ScFe2Al2O7 (C2/c)

The starting structure is that of CaAl4O7 (C2/c), with the Al on one of its sites replaced by Fe, and Ca replaced by Sc.

VASP relaxed the atoms and the lattice in PBE+U, with PBE PAW potentials (O, Al, Sc_sv, Fe_pv), a 520 eV cutoff, Gaussian smearing of 0.05 eV, U = 5.3 eV on Fe d and 3×3×4 k-points along the computed cell's own vectors. r2SCAN was run once at that geometry, with no U, from the same starting spins. The spins are collinear and spin–orbit coupling is left out, so no moment has an orbital part. An atom's moment is the part within a sphere round it, so the atoms' moments needn't add up to the cell's. In a test, such moments on V to Ni lay typically 0.2 to 0.4 μB from measured ordered moments. In a test, a search of spin orders like the one below ended with antiparallel spins for three in four known antiferromagnets, and with parallel ones for seven in eight ferromagnets.

Computing times, on virtual CPUs of a shared server
Method | k-points | Work | Runs | Total CPU time
PBE+U (VASP) | 3×3×4 | 1 cell of 24 atoms, relaxed | 6 | 4.1 h
r2SCAN (VASP) | 3×3×4 | 1 cell of 24 atoms, fixed geometry | 1 | 53 min
A total includes any relaxation, mostly from another method's geometry, and further runs for band edges, spin states, other properties or references, whose cells and meshes can differ.

A machine-learned potential finds that the relaxed structure, once disturbed, distorts and gains about 23 meV per atom or more. In a metal, r2SCAN tends to overstate moments. The PBE+U formation energy is against the pure elements, each relaxed by the same method but with no U on Fe. It includes the fitted corrections of Wang et al. (2021) that the Materials Project uses: −0.687 eV for each O and −2.256 eV for each Fe. In a test on known compounds, such values lay typically 0.05 eV per atom from measured enthalpies, and over 0.18 in one case of ten. It doesn't show whether the crystal is stable against other compounds.

Net spin moment of the 24-atom cell: PBE+U gives 18.00 μB, r2SCAN gives 18.00 μB
Formation energy: PBE+U gives −2.786 eV/atom
Volume: PBE+U gives 12.96 Å³ per atom

In PBE+U the state given has parallel spins, and no gap or one of under 0.1 eV. Its spins started with sizes of 5 μB on Fe. The crystal was first relaxed from a start with parallel spins, and two other patterns of signs were then tried at that geometry. The first state is the one given. The nearest other had antiparallel spins that cancel, and lay 5 meV per atom of Fe above it. So small a difference leaves the true order open. The relaxation kept the symmetry of the atoms and their starting spins. Any distortions of under 0.02 Å were then averaged out.

The crystal is monoclinic (C2/c). Its 24-atom cell in POSCAR format:
ScFe2Al2O7
1.0
6.4288 -4.5056 0.1139
6.4288 4.5056 0.1139
-1.4531 0 5.3427
O Al Sc Fe
14 4 2 4
Direct
0.6354 0.7438 0.0415
0.2562 0.3646 0.4585
0.3646 0.2562 0.9585
0.7438 0.6354 0.5415
0.3578 0.8414 0.6129
0.1586 0.6422 0.8871
0.6422 0.1586 0.3871
0.8414 0.3578 0.1129
0.1925 0.0162 0.1359
0.9838 0.8075 0.3641
0.4611 0.5389 0.25
0.5389 0.4611 0.75
0.0162 0.1925 0.6359
0.8075 0.9838 0.8641
0.5617 0.6758 0.7171
0.3242 0.4383 0.7829
0.4383 0.3242 0.2829
0.6758 0.5617 0.2171
0.7818 0.2182 0.75
0.2182 0.7818 0.25
0.2456 0.0615 0.8308
0.9385 0.7544 0.6692
0.7544 0.9385 0.1692
0.0615 0.2456 0.3308

Spin moments in μB, in the same order of atoms:
PBE+U: 0.05 0.05 0.05 0.05 0.06 0.06 0.06 0.06 0.17 0.17 0.01 0.01 0.17 0.17 0.01 0.01 0.01 0.01 0.06 0.06 4.03 4.03 4.03 4.03
r2SCAN: 0.08 0.08 0.08 0.08 0.10 0.10 0.10 0.10 0.22 0.22 0.01 0.01 0.22 0.22 0.01 0.01 0.01 0.01 0.06 0.06 3.87 3.87 3.87 3.87